Relaxed structures: MgZnO2

The outermost plane of Zn on both faces of a (110) film of MgZnO2 was replaced by Ge, Sn or Hg. The film has 16 atoms in its cell. They relaxed, at the in-plane lattice that an earlier step gave it.

A (110) film of MgZnO2, about 8 Å thick ({100} on the underlying cubic axes), relaxed in PBEsol (VASP):
16
Lattice="4.2367 0 0 0 4.2454 0 0 0 19.3725" pbc="T T F"
O 0 0 6.441
Mg 2.118 0 6.538
Zn 0 2.123 6.521
O 2.118 2.123 6.513
Zn 0 0 8.593
O 2.118 0 8.63
O 0 2.123 8.634
Mg 2.118 2.123 8.632
O 0 0 10.739
Mg 2.118 0 10.74
O 2.118 2.123 10.743
Zn 0 2.123 10.78
Mg 2.118 2.123 12.834
Zn 0 0 12.852
O 2.118 0 12.86
O 0 2.123 12.932

A (110) film of MgZnO2, about 8 Å thick ({100} on the underlying cubic axes), with Ge for the outermost Zn, relaxed in PBEsol (VASP):
16
Lattice="4.2367 0 0 0 4.2454 0 0 0 19.4872" pbc="T T F"
Ge 0 2.123 6.088
O 0 0 6.577
O 2.118 2.123 6.61
Mg 2.118 0 6.696
O 0 2.123 8.622
Zn 0 0 8.7
O 2.118 0 8.716
Mg 2.118 2.123 8.687
Mg 2.118 0 10.8
Zn 0 2.123 10.787
O 2.118 2.123 10.771
O 0 0 10.866
Mg 2.118 2.123 12.791
O 2.118 0 12.877
O 0 2.123 12.911
Ge 0 0 13.4

A (110) film of MgZnO2, about 8 Å thick ({100} on the underlying cubic axes), with Sn for the outermost Zn, relaxed in PBEsol (VASP):
16
Lattice="4.2367 0 0 0 4.2454 0 0 0 19.4872" pbc="T T F"
Sn 0 2.123 5.592
O 0 0 6.453
O 2.118 2.123 6.509
Mg 2.118 0 6.702
Zn 0 0 8.701
O 2.118 0 8.684
O 0 2.123 8.685
Mg 2.118 2.123 8.676
O 0 0 10.802
Mg 2.118 0 10.811
Zn 0 2.123 10.786
O 2.118 2.123 10.803
Mg 2.118 2.123 12.785
O 2.118 0 12.978
O 0 2.123 13.034
Sn 0 0 13.895

A (110) film of MgZnO2, about 8 Å thick ({100} on the underlying cubic axes), with Hg for the outermost Zn, relaxed in PBEsol (VASP):
16
Lattice="4.2367 0 0 0 4.2454 0 0 0 19.4872" pbc="T T F"
Hg 0 2.123 5.792
O 0 0 6.256
Mg 2.118 0 6.624
O 2.118 2.123 6.562
O 2.118 0 8.647
Zn 0 0 8.697
O 0 2.123 8.722
Mg 2.118 2.123 8.661
O 0 0 10.765
Mg 2.118 0 10.826
Zn 0 2.123 10.79
O 2.118 2.123 10.84
O 2.118 0 12.925
Mg 2.118 2.123 12.864
O 0 2.123 13.232
Hg 0 0 13.695
